Relaxed structures: ScTiNi4Al2

In ScTiNi4Al2, every Ni atom was replaced by Co, Pd, Pt or Au. Each began in the structure of ScTiNi4Al2, and the atoms and the lattice relaxed within its symmetry.

ScTiNi4Al2 (P4/mmm), relaxed in vdW-DF3-opt2 (Quantum ESPRESSO):
{"group": "P4/mmm", "cell": {"a": 4.183, "c": 5.958}, "sites": [["Al", "1b", 0, 0, 0.5], ["Al", "1c", 0.5, 0.5, 0], ["Ni", "4i", 0, 0.5, 0.2654], ["Sc", "1a", 0, 0, 0], ["Ti", "1d", 0.5, 0.5, 0.5]]}

ScTiNi4Al2 (P4/mmm), relaxed in BLYP (VASP):
{"group": "P4/mmm", "cell": {"a": 4.268, "c": 6.087}, "sites": [["Al", "1b", 0, 0, 0.5], ["Al", "1c", 0.5, 0.5, 0], ["Ni", "4i", 0, 0.5, 0.2667], ["Sc", "1a", 0, 0, 0], ["Ti", "1d", 0.5, 0.5, 0.5]]}

ScTiNi4Al2 (P4/mmm), relaxed in LDA (SIESTA):
{"group": "P4/mmm", "cell": {"a": 4.125, "c": 5.867}, "sites": [["Al", "1b", 0, 0, 0.5], ["Al", "1c", 0.5, 0.5, 0], ["Ni", "4i", 0, 0.5, 0.2649], ["Sc", "1a", 0, 0, 0], ["Ti", "1d", 0.5, 0.5, 0.5]]}

ScTiCo4Al2 (P4/mmm), spin-polarized, relaxed in PBEsol (our DFT code):
{"group": "P4/mmm", "cell": {"a": 4.101, "c": 5.864}, "sites": [["Al", "1b", 0, 0, 0.5], ["Al", "1c", 0.5, 0.5, 0], ["Co", "4i", 0, 0.5, 0.2606], ["Sc", "1a", 0, 0, 0], ["Ti", "1d", 0.5, 0.5, 0.5]]}

ScTiCo4Al2 (P4/mmm), spin-polarized, relaxed in BLYP (VASP):
{"group": "P4/mmm", "cell": {"a": 4.205, "c": 5.993}, "sites": [["Al", "1b", 0, 0, 0.5], ["Al", "1c", 0.5, 0.5, 0], ["Co", "4i", 0, 0.5, 0.2616], ["Sc", "1a", 0, 0, 0], ["Ti", "1d", 0.5, 0.5, 0.5]]}

ScTiCo4Al2 (P4/mmm), spin-polarized, relaxed in r2SCAN+rVV10 (our DFT code):
{"group": "P4/mmm", "cell": {"a": 4.129, "c": 5.858}, "sites": [["Al", "1b", 0, 0, 0.5], ["Al", "1c", 0.5, 0.5, 0], ["Co", "4i", 0, 0.5, 0.2605], ["Sc", "1a", 0, 0, 0], ["Ti", "1d", 0.5, 0.5, 0.5]]}

ScTiPd4Al2 (P4/mmm), relaxed in PBEsol (our DFT code):
{"group": "P4/mmm", "cell": {"a": 4.407, "c": 6.261}, "sites": [["Al", "1b", 0, 0, 0.5], ["Al", "1c", 0.5, 0.5, 0], ["Pd", "4i", 0, 0.5, 0.262], ["Sc", "1a", 0, 0, 0], ["Ti", "1d", 0.5, 0.5, 0.5]]}

ScTiPd4Al2 (P4/mmm), relaxed in BLYP (VASP):
{"group": "P4/mmm", "cell": {"a": 4.524, "c": 6.449}, "sites": [["Al", "1b", 0, 0, 0.5], ["Al", "1c", 0.5, 0.5, 0], ["Pd", "4i", 0, 0.5, 0.2626], ["Sc", "1a", 0, 0, 0], ["Ti", "1d", 0.5, 0.5, 0.5]]}

ScTiPd4Al2 (P4/mmm), relaxed in r2SCAN+rVV10 (our DFT code):
{"group": "P4/mmm", "cell": {"a": 4.419, "c": 6.277}, "sites": [["Al", "1b", 0, 0, 0.5], ["Al", "1c", 0.5, 0.5, 0], ["Pd", "4i", 0, 0.5, 0.2623], ["Sc", "1a", 0, 0, 0], ["Ti", "1d", 0.5, 0.5, 0.5]]}

ScTiPd4Al2 (P4/mmm), relaxed in HSE06 (our DFT code):
{"group": "P4/mmm", "cell": {"a": 4.38, "c": 6.455}, "sites": [["Al", "1b", 0, 0, 0.5], ["Al", "1c", 0.5, 0.5, 0], ["Pd", "4i", 0, 0.5, 0.2653], ["Sc", "1a", 0, 0, 0], ["Ti", "1d", 0.5, 0.5, 0.5]]}

ScTiPt4Al2 (P4/mmm), unstable to distortion according to a learned potential, relaxed in PBEsol (our DFT code):
{"group": "P4/mmm", "cell": {"a": 4.322, "c": 6.598}, "sites": [["Al", "1b", 0, 0, 0.5], ["Al", "1c", 0.5, 0.5, 0], ["Pt", "4i", 0, 0.5, 0.2667], ["Sc", "1a", 0, 0, 0], ["Ti", "1d", 0.5, 0.5, 0.5]]}

ScTiPt4Al2 (P4/mmm), unstable to distortion according to a learned potential, relaxed in BLYP (VASP):
{"group": "P4/mmm", "cell": {"a": 4.49, "c": 6.629}, "sites": [["Al", "1b", 0, 0, 0.5], ["Al", "1c", 0.5, 0.5, 0], ["Pt", "4i", 0, 0.5, 0.2654], ["Sc", "1a", 0, 0, 0], ["Ti", "1d", 0.5, 0.5, 0.5]]}

ScTiPt4Al2 (P4/mmm), unstable to distortion according to a learned potential, relaxed in r2SCAN+rVV10 (our DFT code):
{"group": "P4/mmm", "cell": {"a": 4.342, "c": 6.578}, "sites": [["Al", "1b", 0, 0, 0.5], ["Al", "1c", 0.5, 0.5, 0], ["Pt", "4i", 0, 0.5, 0.267], ["Sc", "1a", 0, 0, 0], ["Ti", "1d", 0.5, 0.5, 0.5]]}

ScTiPt4Al2 (P4/mmm), unstable to distortion according to a learned potential, relaxed in HSE06 (our DFT code):
{"group": "P4/mmm", "cell": {"a": 4.34, "c": 6.621}, "sites": [["Al", "1b", 0, 0, 0.5], ["Al", "1c", 0.5, 0.5, 0], ["Pt", "4i", 0, 0.5, 0.2685], ["Sc", "1a", 0, 0, 0], ["Ti", "1d", 0.5, 0.5, 0.5]]}

ScTiAu4Al2 (P4/mmm), relaxed in PBEsol (our DFT code):
{"group": "P4/mmm", "cell": {"a": 4.522, "c": 6.536}, "sites": [["Al", "1b", 0, 0, 0.5], ["Al", "1c", 0.5, 0.5, 0], ["Au", "4i", 0, 0.5, 0.2588], ["Sc", "1a", 0, 0, 0], ["Ti", "1d", 0.5, 0.5, 0.5]]}

ScTiAu4Al2 (P4/mmm), relaxed in vdW-DF3-opt2 (Quantum ESPRESSO):
{"group": "P4/mmm", "cell": {"a": 4.545, "c": 6.581}, "sites": [["Al", "1b", 0, 0, 0.5], ["Al", "1c", 0.5, 0.5, 0], ["Au", "4i", 0, 0.5, 0.2579], ["Sc", "1a", 0, 0, 0], ["Ti", "1d", 0.5, 0.5, 0.5]]}

ScTiAu4Al2 (P4/mmm), relaxed in BLYP (VASP):
{"group": "P4/mmm", "cell": {"a": 4.661, "c": 6.748}, "sites": [["Al", "1b", 0, 0, 0.5], ["Al", "1c", 0.5, 0.5, 0], ["Au", "4i", 0, 0.5, 0.2577], ["Sc", "1a", 0, 0, 0], ["Ti", "1d", 0.5, 0.5, 0.5]]}

ScTiAu4Al2 (P4/mmm), relaxed in r2SCAN+rVV10 (our DFT code):
{"group": "P4/mmm", "cell": {"a": 4.525, "c": 6.572}, "sites": [["Al", "1b", 0, 0, 0.5], ["Al", "1c", 0.5, 0.5, 0], ["Au", "4i", 0, 0.5, 0.2591], ["Sc", "1a", 0, 0, 0], ["Ti", "1d", 0.5, 0.5, 0.5]]}

ScTiAu4Al2 (P4/mmm), relaxed in HSE06 (our DFT code):
{"group": "P4/mmm", "cell": {"a": 4.598, "c": 6.436}, "sites": [["Al", "1b", 0, 0, 0.5], ["Al", "1c", 0.5, 0.5, 0], ["Au", "4i", 0, 0.5, 0.2608], ["Sc", "1a", 0, 0, 0], ["Ti", "1d", 0.5, 0.5, 0.5]]}

ScTiAu4Al2 (P4/mmm), relaxed in LDA (SIESTA):
{"group": "P4/mmm", "cell": {"a": 4.496, "c": 6.442}, "sites": [["Al", "1b", 0, 0, 0.5], ["Al", "1c", 0.5, 0.5, 0], ["Au", "4i", 0, 0.5, 0.2572], ["Sc", "1a", 0, 0, 0], ["Ti", "1d", 0.5, 0.5, 0.5]]}

ScTiPt4Al2 (P4/mmm), held on the lattice of ScTiNi4Al2, relaxed in r2SCAN (our DFT code):
{"group": "P4/mmm", "cell": {"a": 4.182, "c": 5.958}, "sites": [["Al", "1b", 0, 0, 0.5], ["Al", "1c", 0.5, 0.5, 0], ["Pt", "4i", 0, 0.5, 0.2583], ["Sc", "1a", 0, 0, 0], ["Ti", "1d", 0.5, 0.5, 0.5]]}

ScTiPt4Al2 (P4/mmm), held on the lattice of ScTiNi4Al2, relaxed in PBEsol (our DFT code):
{"group": "P4/mmm", "cell": {"a": 4.167, "c": 5.933}, "sites": [["Al", "1b", 0, 0, 0.5], ["Al", "1c", 0.5, 0.5, 0], ["Pt", "4i", 0, 0.5, 0.2577], ["Sc", "1a", 0, 0, 0], ["Ti", "1d", 0.5, 0.5, 0.5]]}

ScTiPt4Al2 (P4/mmm), held on the lattice of ScTiNi4Al2, relaxed in BLYP (VASP):
{"group": "P4/mmm", "cell": {"a": 4.268, "c": 6.086}, "sites": [["Al", "1b", 0, 0, 0.5], ["Al", "1c", 0.5, 0.5, 0], ["Pt", "4i", 0, 0.5, 0.2582], ["Sc", "1a", 0, 0, 0], ["Ti", "1d", 0.5, 0.5, 0.5]]}

ScTiPt4Al2 (P4/mmm), held on the lattice of ScTiNi4Al2, relaxed in r2SCAN+rVV10 (our DFT code):
{"group": "P4/mmm", "cell": {"a": 4.172, "c": 5.943}, "sites": [["Al", "1b", 0, 0, 0.5], ["Al", "1c", 0.5, 0.5, 0], ["Pt", "4i", 0, 0.5, 0.2581], ["Sc", "1a", 0, 0, 0], ["Ti", "1d", 0.5, 0.5, 0.5]]}

ScTiPt4Al2 (P4/mmm), held on the lattice of ScTiNi4Al2, relaxed in HSE06 (our DFT code):
{"group": "P4/mmm", "cell": {"a": 4.147, "c": 6.07}, "sites": [["Al", "1b", 0, 0, 0.5], ["Al", "1c", 0.5, 0.5, 0], ["Pt", "4i", 0, 0.5, 0.26], ["Sc", "1a", 0, 0, 0], ["Ti", "1d", 0.5, 0.5, 0.5]]}
